Magnetic moments of Na12Li2Mn2O9 (P-3)

The starting structure is that of Na14Cd2O9 (P-3), with Cd replaced by Mn, and the Na on one of its sites replaced by Li.

VASP relaxed the atoms and the lattice in PBE+U, with PBE PAW potentials (Li_sv, O, Na_pv, Mn_pv), a 520 eV cutoff, Gaussian smearing of 0.05 eV, U = 3.9 eV on Mn d and 4×4×3 k-points along the computed cell's own vectors. r2SCAN was run once at that geometry, with no U, from the same starting spins. The spins are collinear and spin–orbit coupling is left out, so no moment has an orbital part. An atom's moment is the part within a sphere round it, so the atoms' moments needn't add up to the cell's. In a test, such moments on V to Ni lay typically 0.2 to 0.4 μB from measured ordered moments. In a test, a search of spin orders like the one below ended with antiparallel spins for three in four known antiferromagnets, and with parallel ones for seven in eight ferromagnets.

Computing times, on virtual CPUs of a shared Intel Xeon server
Method | k-points | Work | Runs | Total CPU time
PBE+U (VASP) | 4×4×3 | 1 cell of 25 atoms, relaxed | 3 | 42 min
r2SCAN (VASP) | 4×4×3 | 1 cell of 25 atoms, fixed geometry | 1 | 34 min
A total includes any relaxation, mostly from another method's geometry, and further runs for band edges, spin states, other properties or references, whose cells and meshes can differ.

The PBE+U formation energy is against the pure elements, each relaxed by the same method but with no U on Mn. It includes the fitted corrections of Wang et al. (2021) that the Materials Project uses: −0.687 eV for each O and −1.668 eV for each Mn. In a test on known compounds, such values lay typically 0.05 eV per atom from measured enthalpies, and over 0.18 in one case of ten. It doesn't show whether the crystal is stable against other compounds.

The crystal is trigonal (P-3). Its 25-atom cell in extended XYZ format, in Å:
25
Lattice="6.5987 0 0 -3.2994 5.7147 0 0 0 9.3743" pbc="T T T"
Li 0 0 2.46
Li 0 0 6.915
O -1.229 5.401 3.128
O 1.992 4.079 3.128
O -0.763 1.95 3.128
O 4.529 0.314 6.246
O 1.307 1.636 6.246
O 4.062 3.765 6.246
O 0 0 0
O 3.299 1.905 9.024
O 0 3.81 0.35
Na 0.874 2.024 8.514
Na 5.283 1.769 0.86
Na 1.109 5.46 8.514
Na 4.345 0.379 3.818
Na -1.984 3.946 8.514
Na 2.425 3.691 0.86
Na -0.799 2.141 5.556
Na 1.455 1.762 3.818
Na 4.098 3.574 3.818
Na -1.046 5.336 5.556
Na 1.845 3.952 5.556
Na 2.19 0.255 0.86
Mn 3.299 1.905 6.959
Mn 0 3.81 2.415

Spin moments in μB, in the same order of atoms:
PBE+U: 0.00 0.00 0.03 0.03 0.03 0.03 0.03 0.03 0.00 0.04 0.04 0.00 0.00 0.00 0.00 0.00 0.00 0.00 0.00 0.00 0.00 0.00 0.00 4.51 4.51
r2SCAN: 0.00 0.00 0.06 0.06 0.06 0.06 0.06 0.06 0.00 0.07 0.07 0.00 0.00 0.00 0.00 0.00 0.00 0.00 0.00 0.00 0.00 0.00 0.00 4.38 4.38

Net spin moment of the 25-atom cell: PBE+U gives 10.00 μB, r2SCAN gives 9.99 μB
Formation energy: PBE+U gives −1.607 eV/atom
Volume: PBE+U gives 14.14 Å³ per atom

In PBE+U the state given has parallel spins, and a gap at the computed k-points. Its spins started with sizes of 5 μB on Mn. The crystal was first relaxed from a start with parallel spins, and one other pattern of signs was then tried at that geometry. The first state is the one given. The other had antiparallel spins that cancel, and lay within 1 meV per atom of Mn of it, above or below. So small a difference leaves the true order open. The relaxation kept the symmetry of the atoms and their starting spins. Any distortions of under 0.02 Å were then averaged out.